Crystal record: ScPt2Zn (I-4m2)

The starting structure is a calculated one from the Alexandria database (agm003166008).

The geometry is from r2SCAN (VASP, 450 eV cutoff) under symmetry constraints. Single-point runs followed with the hybrid HSE06 (VASP). Values from PBEsol (VASP) and the machine-learned potential SevenNet-0 follow a separate relaxation.

Computing times, on virtual CPUs of a shared Intel Xeon server
Method | k-points | One run
r2SCAN (VASP) | 10×10×10 | not given
r2SCAN (GPAW) | 10×10×10 | 3.7 min on 8 CPUs
PBEsol (VASP) | 10×10×10 | not given
r2SCAN+rVV10 (VASP) | 10×10×10 | not given
SCAN+rVV10 (VASP) | 10×10×10 | not given
HSE06 (VASP) | 10×10×10 | not given
HSEsol (VASP) | 10×10×10 | not given
SevenNet-0 | n/a | under 1 s on 1 CPU
One run is the wall time to compute the 4-atom cell from scratch, at fixed geometry with those k-points, plus any analysis of its bands, orbitals and charges, which differs between methods. HSE06 (VASP) takes its exact exchange from every second k-point along each axis. HSEsol (VASP) takes its exact exchange from every second k-point along each axis.

The Fermi velocity is from interpolated bands, which at times puts it 10 to 20% too low. HSE06 tends to make a metal's bands too wide and its moments too large, so a GGA is often nearer to measurement. The density of states is a broadened average over interpolated bands, and can be 20% or more from the value at the Fermi level itself.

The crystal is tetragonal (I-4m2). Its primitive cell in fractional coordinates:
a, b, c = 3.832, 3.832, 5.078 Å; α, β, γ = 112.17°, 112.17°, 90°
Sc 0 0 0
Zn 0.75 0.25 0.5
Pt 0.5 0.5 0
Pt 0.25 0.75 0.5

Property | r2SCAN | HSE06 | PBEsol | SevenNet-0
Formation energy (eV/atom) | −0.986 | n/a | −0.916 | −0.959
Volume per atom (Å³) | 15.76 | n/a | 15.41 | 16.05
Bulk modulus (GPa) | n/a | n/a | 175 | 162
Density of states at E_F (states/eV per atom) | 0.32 | 0.26 | 0.33 | n/a
Shear modulus (GPa) | n/a | n/a | 55 | 25
Debye temperature from elasticity (K) | n/a | n/a | 273 | 187
Highest phonon at Γ (cm⁻¹) | n/a | n/a | 254 | 178
Mean Fermi velocity (10⁵ m/s) | 6.1 | 7.4 | 5.8 | n/a

It has no band gap in r2SCAN. It has none in HSE06 or HSEsol either.

At 0 K, PBEsol finds no imaginary vibration at the zone centre.